Trigonal Li4Rh2MgPb from first principles

This crystal was built from Li4Rh2ZnPb (R3m; itself made from Li2RhIn by substitution) by replacing Zn by Mg.

How was it computed?
The geometry is from PBEsol (VASP, 520 eV cutoff) under symmetry constraints. Values from the machine-learned potential MACE-MPA-0 follow a separate relaxation.

Computing times, on virtual CPUs of a shared server
Method | k-points | One run
PBEsol (VASP) | 11×11×11 | 5.9 min on 1 CPU
MACE-MPA-0 | n/a | under 1 s on 1 CPU
One run is the wall time to compute the 8-atom cell from scratch, at fixed geometry with those k-points, plus any analysis of its bands, orbitals and charges, which differs between methods.

The density of states is a broadened average over interpolated bands, and can be 20% or more from the value at the Fermi level itself.

Where are the atoms?
The crystal is trigonal (R3m). Its primitive cell in extended XYZ format, in Å:
8
Lattice="2.2145 -3.8356 0 2.2145 3.8356 0 -2.2145 1.2785 7.193" pbc="T T T"
Li 0 0 5.382
Li 0 2.557 6.298
Li 2.214 1.279 1.811
Li 0 0 2.7
Mg 2.214 1.279 4.488
Rh 2.214 1.279 7.151
Rh 0 2.557 3.628
Pb 2.214 -1.279 0.91

What does the calculation predict?
Property | PBEsol | MACE-MPA-0
Formation energy (eV/atom) | −0.236 | −0.279
Volume per atom (Å³) | 15.27 | 16.07
Bulk modulus (GPa) | n/a | 54
Density of states at E_F (states/eV per atom) | 0.35 | n/a

It has no band gap in PBEsol, and the states at the Fermi level are mainly Rh d.

What is known of its stability?
At 0 K, MACE-MPA-0 finds no imaginary vibration in a supercell of 64 atoms.